Relaxed structures: SrMgZn2Ge2

Films of SrMgZn2Ge2 with (11-20) faces were cut to different thicknesses. Each has the bulk's composition, and bare surfaces. Indices refer to the conventional cell of the ordered crystal (P-3m1). The in-plane lattice was held at the bulk's, and all atoms relaxed.

SrMgZn2Ge2 (P-3m1), relaxed in r2SCAN:
{"group": "P-3m1", "cell": {"a": 4.272, "c": 7.894}, "sites": [["Ge", "2d", "1/3", "2/3", 0.2682], ["Mg", "1b", 0, 0, 0.5], ["Sr", "1a", 0, 0, 0], ["Zn", "2d", "1/3", "2/3", 0.6871]]}

SrMgZn2Ge2 (P-3m1), relaxed in PBEsol:
{"group": "P-3m1", "cell": {"a": 4.285, "c": 7.611}, "sites": [["Ge", "2d", "1/3", "2/3", 0.2675], ["Mg", "1b", 0, 0, 0.5], ["Sr", "1a", 0, 0, 0], ["Zn", "2d", "1/3", "2/3", 0.6822]]}

The (11-20) surface of SrMgZn2Ge2 (P-3m1), 4.3 Å film, relaxed in r2SCAN:
12
Lattice="7.894 0 0 0 7.399 0 0 0 15.1425" pbc="T T F"
Mg 3.947 3.7 6.162
Ge 5.632 1.391 6.456
Ge 2.261 6.008 6.456
Zn 3.047 1.005 6.563
Zn 4.847 6.394 6.563
Sr 0 3.7 6.96
Sr 0 0 8.182
Zn 4.847 2.694 8.58
Zn 3.047 4.705 8.58
Ge 2.261 2.308 8.687
Ge 5.632 5.091 8.687
Mg 3.947 0 8.981

The (11-20) surface of SrMgZn2Ge2 (P-3m1), 4.3 Å film, relaxed in PBEsol:
12
Lattice="7.6121 0 0 0 7.4219 0 0 0 15.1425" pbc="T T F"
Mg 3.806 3.711 6.163
Ge 5.456 1.388 6.447
Ge 2.156 6.034 6.447
Zn 2.892 1.02 6.553
Zn 4.72 6.402 6.553
Sr 0 3.711 6.921
Sr 0 0 8.221
Zn 4.72 2.691 8.589
Zn 2.892 4.731 8.589
Ge 2.156 2.323 8.696
Ge 5.456 5.099 8.696
Mg 3.806 0 8.979

The (11-20) surface of SrMgZn2Ge2 (P-3m1), 6.4 Å film, relaxed in r2SCAN:
18
Lattice="7.894 0 0 0 7.399 0 0 0 17.2851" pbc="T T F"
Ge 5.547 1.37 6.306
Ge 2.347 6.029 6.306
Sr 0 3.7 6.44
Zn 2.947 1.075 6.463
Zn 4.947 6.324 6.463
Mg 3.947 3.7 6.748
Sr 0 0 8.643
Mg 3.947 0 8.643
Ge 2.053 2.427 8.643
Zn 5.621 2.379 8.643
Zn 2.273 5.02 8.643
Ge 5.841 4.972 8.643
Mg 3.947 3.7 10.537
Zn 2.947 1.075 10.822
Sr 0 3.7 10.845
Zn 4.947 6.324 10.822
Ge 5.547 1.37 10.979
Ge 2.347 6.029 10.979

The (11-20) surface of SrMgZn2Ge2 (P-3m1), 6.4 Å film, relaxed in PBEsol:
18
Lattice="7.6121 0 0 0 7.4219 0 0 0 17.2851" pbc="T T F"
Ge 5.358 1.363 6.305
Ge 2.255 6.059 6.305
Zn 2.753 1.114 6.449
Sr 0 3.711 6.446
Zn 4.86 6.308 6.449
Mg 3.806 3.711 6.604
Sr 0 0 8.643
Mg 3.806 0 8.643
Ge 2.012 2.415 8.643
Zn 5.363 2.406 8.643
Zn 2.249 5.016 8.643
Ge 5.6 5.006 8.643
Mg 3.806 3.711 10.681
Zn 2.753 1.114 10.837
Sr 0 3.711 10.839
Zn 4.86 6.308 10.837
Ge 5.358 1.363 10.98
Ge 2.255 6.059 10.98

The (11-20) surface of SrMgZn2Ge2 (P-3m1), 8.6 Å film, relaxed in r2SCAN:
24
Lattice="7.894 0 0 0 7.399 0 0 0 19.4276" pbc="T T F"
Ge 5.572 1.384 6.378
Sr 0 3.7 6.416
Ge 2.322 6.015 6.378
Zn 3.046 0.989 6.727
Zn 4.848 6.41 6.727
Mg 3.947 3.7 6.855
Sr 0 0 8.323
Ge 1.994 2.452 8.568
Ge 5.9 4.947 8.568
Zn 5.791 2.422 8.658
Zn 2.103 4.978 8.658
Mg 3.947 0 9.152
Mg 3.947 3.7 10.275
Zn 2.103 1.278 10.77
Zn 5.791 6.121 10.77
Ge 5.9 1.248 10.859
Ge 1.994 6.151 10.859
Sr 0 3.7 11.105
Mg 3.947 0 12.573
Zn 4.848 2.71 12.701
Zn 3.046 4.689 12.701
Sr 0 0 13.012
Ge 2.322 2.316 13.05
Ge 5.572 5.083 13.05

The (11-20) surface of SrMgZn2Ge2 (P-3m1), 8.6 Å film, relaxed in PBEsol:
24
Lattice="7.6121 0 0 0 7.4219 0 0 0 19.4276" pbc="T T F"
Ge 5.402 1.382 6.369
Sr 0 3.711 6.395
Ge 2.21 6.04 6.369
Zn 2.905 1.007 6.725
Zn 4.707 6.415 6.725
Mg 3.806 3.711 6.855
Sr 0 0 8.328
Ge 1.865 2.46 8.578
Ge 5.747 4.962 8.578
Zn 5.632 2.431 8.654
Zn 1.981 4.991 8.654
Mg 3.806 0 9.134
Mg 3.806 3.711 10.293
Zn 1.981 1.28 10.774
Ge 5.747 1.251 10.85
Zn 5.632 6.142 10.774
Ge 1.865 6.171 10.85
Sr 0 3.711 11.099
Mg 3.806 0 12.573
Zn 4.707 2.704 12.702
Zn 2.905 4.718 12.702
Sr 0 0 13.032
Ge 2.21 2.329 13.059
Ge 5.402 5.093 13.059

The (11-20) surface of SrMgZn2Ge2 (P-3m1), 10.7 Å film, relaxed in r2SCAN:
30
Lattice="7.894 0 0 0 7.399 0 0 0 21.5702" pbc="T T F"
Ge 5.567 1.407 6.328
Ge 2.327 5.992 6.328
Sr 0 3.7 6.464
Zn 3.062 0.975 6.708
Mg 3.947 3.7 6.705
Zn 4.832 6.424 6.708
Sr 0 0 8.284
Ge 2.065 2.443 8.595
Zn 5.535 2.427 8.641
Zn 2.359 4.972 8.641
Ge 5.829 4.956 8.595
Mg 3.947 0 9.154
Zn 2 1.227 10.785
Ge 5.901 1.248 10.785
Sr 0 3.7 10.785
Mg 3.947 3.7 10.785
Ge 1.993 6.151 10.785
Zn 5.894 6.172 10.785
Mg 3.947 0 12.416
Zn 5.535 2.427 12.929
Zn 2.359 4.972 12.929
Ge 2.065 2.443 12.975
Ge 5.829 4.956 12.975
Sr 0 0 13.286
Zn 3.062 0.975 14.862
Mg 3.947 3.7 14.865
Zn 4.832 6.424 14.862
Sr 0 3.7 15.106
Ge 5.567 1.407 15.242
Ge 2.327 5.992 15.242

The (11-20) surface of SrMgZn2Ge2 (P-3m1), 10.7 Å film, relaxed in PBEsol:
30
Lattice="7.6121 0 0 0 7.4219 0 0 0 21.5702" pbc="T T F"
Ge 5.416 1.413 6.308
Ge 2.196 6.009 6.308
Sr 0 3.711 6.503
Mg 3.806 3.711 6.599
Zn 2.933 0.979 6.694
Zn 4.679 6.442 6.694
Sr 0 0 8.279
Ge 2.022 2.438 8.608
Zn 5.268 2.434 8.633
Zn 2.344 4.988 8.633
Ge 5.59 4.983 8.608
Mg 3.806 0 9.159
Zn 1.821 1.207 10.785
Ge 5.768 1.269 10.785
Sr 0 3.711 10.785
Mg 3.806 3.711 10.785
Ge 1.844 6.153 10.785
Zn 5.792 6.215 10.785
Mg 3.806 0 12.411
Zn 5.268 2.434 12.937
Zn 2.344 4.988 12.937
Ge 2.022 2.438 12.962
Ge 5.59 4.983 12.962
Sr 0 0 13.291
Zn 2.933 0.979 14.877
Zn 4.679 6.442 14.877
Mg 3.806 3.711 14.971
Sr 0 3.711 15.067
Ge 5.416 1.413 15.262
Ge 2.196 6.009 15.262
